Relaxed structures: Re

In pure Re, every Re atom was replaced by Mo or W. Each began in the structure of Re, and the atoms and the lattice relaxed within its symmetry.

Mo (P63/mmc), unstable to distortion according to a learned potential, relaxed in PBEsol (our DFT code):
{"group": "P6_3/mmc", "cell": {"a": 2.73, "c": 4.837}, "sites": [["Mo", "2c", "1/3", "2/3", 0.25]]}

Mo (P63/mmc), unstable to distortion according to a learned potential, relaxed in PW91 (GPAW):
{"group": "P6_3/mmc", "cell": {"a": 2.756, "c": 4.89}, "sites": [["Mo", "2c", "1/3", "2/3", 0.25]]}

W (P63/mmc), unstable to distortion according to a learned potential, relaxed in PBEsol (our DFT code):
{"group": "P6_3/mmc", "cell": {"a": 2.752, "c": 4.889}, "sites": [["W", "2c", "1/3", "2/3", 0.25]]}

W (P63/mmc), unstable to distortion according to a learned potential, relaxed in PW91 (GPAW):
{"group": "P6_3/mmc", "cell": {"a": 2.776, "c": 4.945}, "sites": [["W", "2c", "1/3", "2/3", 0.25]]}
